Computed properties of PbSnBeSe3 (I4mm)

This crystal was built from PbSnZnTe3 (I4mm; itself made from PbTe by substitution) by replacing Te by Se, then replacing Zn by Be.

How was it computed?
We optimised the atoms and lattice with plane-wave r2SCAN in our DFT code, keeping the symmetry. We then ran PBEsol+SOC (our DFT code) on the result. For comparison we relaxed it with the hybrid HSE06 (our DFT code) and PBEsol (VASP).

Computing times, on virtual CPUs of a shared AMD EPYC server
Method | k-points | One run
r2SCAN (our DFT code) | 9×9×9 | 1.9 min on 1 CPU
PBEsol (VASP) | 9×9×9 | not given
PBEsol+SOC (our DFT code) | 9×9×9 | 3.7 min on 2 CPUs
r2SCAN+SOC (our DFT code) | 9×9×9 | 5 min on 2 CPUs
HSEsol (our DFT code) | 9×9×9 | 84 s on 12 CPUs
HSE06 (our DFT code) | 9×9×9 | 70 s on 12 CPUs
One run is the wall time to compute the 6-atom cell from scratch, at fixed geometry with those k-points, plus any analysis of its bands, orbitals and charges, which differs between methods.

A machine-learned potential finds that this structure, once disturbed, distorts and gains at least 182 meV per atom. The density of states is a broadened average over interpolated bands, and can be 20% or more from the value at the Fermi level itself.

Where are the atoms?
The crystal is tetragonal (I4mm). Its primitive cell in POSCAR format:
PbSnBeSe3
1.0
0 -4.2155 0
-4.2155 0 0
2.1078 -2.1078 -8.6521
Be Sn Se Pb
1 1 3 1
Direct
0.165 0.835 0.67
0.514 0.486 0.972
0.0378 0.9622 0.9243
0.2915 0.7085 0.417
0.6651 0.3349 0.6698
0.8265 0.1735 0.347

What does the calculation predict?
Band gap (eV): r2SCAN gives 0.10, HSE06 gives 0.31, PBEsol gives 0.00, PBEsol+SOC gives 0.00
Formation energy (eV/atom): r2SCAN gives −0.398, HSE06 gives −0.362, PBEsol gives −0.324
Volume per atom (Å³): r2SCAN gives 25.63, HSE06 gives 25.67, PBEsol gives 24.08
Density of states at E_F (states/eV per atom): PBEsol gives 0.10, PBEsol+SOC gives 0.10

What is known of its stability?
At 0 K, the machine-learned potential PET-OMAD-S finds it unstable, with imaginary vibration at the zone centre (down to 323i cm⁻¹).